Relaxed structures: Li3Ti4O8

The amount of Hf in Li3Ti4O8 was varied, by putting it in place of one Ti atom (site 1 of 3) in cells of 30 and 15 atoms. In each cell the atoms and the lattice relaxed.

Li3Ti4O8 (C2/m), relaxed in r2SCAN (VASP):
{"group": "C2/m", "cell": {"a": 8.098, "b": 8.317, "c": 5.764, "beta": 134.16}, "sites": [["Li", "2c", 0, 0, 0.5], ["Li", "4f", 0.25, 0.25, 0.5], ["O", "4g", 0, 0.2423, 0], ["O", "4h", 0, 0.2515, 0.5], ["O", "4i", 0.2441, 0, 0.4627], ["O", "4i", 0.2482, 0, 0.9978], ["Ti", "2a", 0, 0, 0], ["Ti", "2d", 0, 0.5, 0.5], ["Ti", "4e", 0.25, 0.25, 0]]}

Li3Ti4O8 (C2/m), relaxed in PBEsol (VASP):
{"group": "C2/m", "cell": {"a": 8.061, "b": 8.261, "c": 5.746, "beta": 134.24}, "sites": [["Li", "2c", 0, 0, 0.5], ["Li", "4f", 0.25, 0.25, 0.5], ["O", "4g", 0, 0.2433, 0], ["O", "4h", 0, 0.2511, 0.5], ["O", "4i", 0.2444, 0, 0.4641], ["O", "4i", 0.2492, 0, 0.9981], ["Ti", "2a", 0, 0, 0], ["Ti", "2d", 0, 0.5, 0.5], ["Ti", "4e", 0.25, 0.25, 0]]}

Li3Ti4O8 (C2/m), relaxed in LDA (SIESTA):
{"group": "C2/m", "cell": {"a": 7.982, "b": 8.178, "c": 5.683, "beta": 134.17}, "sites": [["Li", "2c", 0, 0, 0.5], ["Li", "4f", 0.25, 0.25, 0.5], ["O", "4g", 0, 0.2438, 0], ["O", "4h", 0, 0.2506, 0.5], ["O", "4i", 0.2443, 0, 0.4659], ["O", "4i", 0.2493, 0, 0.9974], ["Ti", "2a", 0, 0, 0], ["Ti", "2d", 0, 0.5, 0.5], ["Ti", "4e", 0.25, 0.25, 0]]}

Hf substituting for Ti (site 1 of 3) in Li3Ti4O8 (C2/m), 12.5% Hf, relaxed in r2SCAN (VASP):
{"group": "C2/m", "cell": {"a": 8.362, "b": 8.386, "c": 8.123, "beta": 91.12}, "sites": [["Hf", "2b", 0, 0.5, 0], ["Li", "2a", 0, 0, 0], ["Li", "2d", 0, 0.5, 0.5], ["Li", "8j", 0.0034, 0.2448, 0.7474], ["O", "4g", 0, 0.2486, 0], ["O", "4h", 0, 0.2465, 0.5], ["O", "4i", 0.0184, 0, 0.263], ["O", "4i", 0.0233, 0.5, 0.7523], ["O", "4i", 0.2465, 0, 0.0026], ["O", "4i", 0.2486, 0, 0.5018], ["O", "8j", 0.2484, 0.2416, 0.2491], ["Ti", "2c", 0, 0, 0.5], ["Ti", "4e", 0.25, 0.25, 0], ["Ti", "4f", 0.25, 0.25, 0.5], ["Ti", "4i", 0.2474, 0, 0.2555]]}

Hf substituting for Ti (site 1 of 3) in Li3Ti4O8 (C2/m), 12.5% Hf, relaxed in PBEsol (VASP):
{"group": "C2/m", "cell": {"a": 8.325, "b": 8.329, "c": 8.092, "beta": 90.99}, "sites": [["Hf", "2b", 0, 0.5, 0], ["Li", "2a", 0, 0, 0], ["Li", "2d", 0, 0.5, 0.5], ["Li", "8j", 0.0024, 0.2465, 0.7464], ["O", "4g", 0, 0.2474, 0], ["O", "4h", 0, 0.2468, 0.5], ["O", "4i", 0.0176, 0, 0.263], ["O", "4i", 0.0229, 0.5, 0.7514], ["O", "4i", 0.2457, 0, 0.0019], ["O", "4i", 0.2482, 0, 0.5026], ["O", "8j", 0.2483, 0.2427, 0.2495], ["Ti", "2c", 0, 0, 0.5], ["Ti", "4e", 0.25, 0.25, 0], ["Ti", "4f", 0.25, 0.25, 0.5], ["Ti", "4i", 0.247, 0, 0.2553]]}

Hf substituting for Ti (site 1 of 3) in Li3Ti4O8 (C2/m), 12.5% Hf, relaxed in LDA (SIESTA):
{"group": "C2/m", "cell": {"a": 8.239, "b": 8.24, "c": 8.017, "beta": 91.17}, "sites": [["Hf", "2b", 0, 0.5, 0], ["Li", "2a", 0, 0, 0], ["Li", "2d", 0, 0.5, 0.5], ["Li", "8j", 0.0026, 0.2463, 0.7466], ["O", "4g", 0, 0.2459, 0], ["O", "4h", 0, 0.2475, 0.5], ["O", "4i", 0.0164, 0, 0.2622], ["O", "4i", 0.0222, 0.5, 0.7502], ["O", "4i", 0.2444, 0, 0.0015], ["O", "4i", 0.2487, 0, 0.5029], ["O", "8j", 0.2481, 0.2432, 0.2496], ["Ti", "2c", 0, 0, 0.5], ["Ti", "4e", 0.25, 0.25, 0], ["Ti", "4f", 0.25, 0.25, 0.5], ["Ti", "4i", 0.2468, 0, 0.2549]]}

Hf substituting for Ti (site 1 of 3) in Li3Ti4O8 (C2/m), 25% Hf, relaxed in r2SCAN (VASP):
15
Lattice="-3.9969 0 4.1765 4.0714 -4.2292 0.0535 4.0714 4.2292 0.0535" pbc="T T T"
Ti 2.036 -2.115 0.027
Ti 0 0 0
Ti 2.036 2.115 0.027
O 4.071 -2.187 0.054
O 6.105 0 0.087
O 4.071 2.187 0.054
O 0.056 0 1.92
Li 0.037 -2.115 2.115
O 2.073 -2.107 2.142
Li -1.998 0 2.088
Hf 2.073 0 2.142
Li 0.037 2.115 2.115
O 2.073 2.107 2.142
O 4.09 0 2.364
O -1.958 0 4.196

Hf substituting for Ti (site 1 of 3) in Li3Ti4O8 (C2/m), 25% Hf, relaxed in PBEsol (VASP):
15
Lattice="-3.9859 0 4.1582 4.057 -4.1989 0.0502 4.057 4.1989 0.0502" pbc="T T T"
Ti 2.029 -2.099 0.025
Ti 0 0 0
Ti 2.029 2.099 0.025
O 4.057 -2.164 0.05
O 6.079 0 0.091
O 4.057 2.164 0.05
O 0.049 0 1.915
Li 0.036 -2.099 2.104
O 2.064 -2.104 2.129
Li -1.993 0 2.079
Hf 2.064 0 2.129
Li 0.036 2.099 2.104
O 2.064 2.104 2.129
O 4.079 0 2.344
O -1.951 0 4.168

Hf substituting for Ti (site 1 of 3) in Li3Ti4O8 (C2/m), 25% Hf, relaxed in LDA (SIESTA):
15
Lattice="-3.9431 0 4.1037 4.0215 -4.1527 0.0572 4.0215 4.1527 0.0572" pbc="T T T"
Ti 2.011 -2.076 0.029
Ti 0 0 0
Ti 2.011 2.076 0.029
O 4.021 -2.136 0.057
O 6.025 0 0.114
O 4.021 2.136 0.057
O 0.045 0 1.902
Li 0.039 -2.076 2.08
O 2.05 -2.094 2.109
Li -1.972 0 2.052
Hf 2.05 0 2.109
Li 0.039 2.076 2.08
O 2.05 2.094 2.109
O 4.055 0 2.316
O -1.925 0 4.104
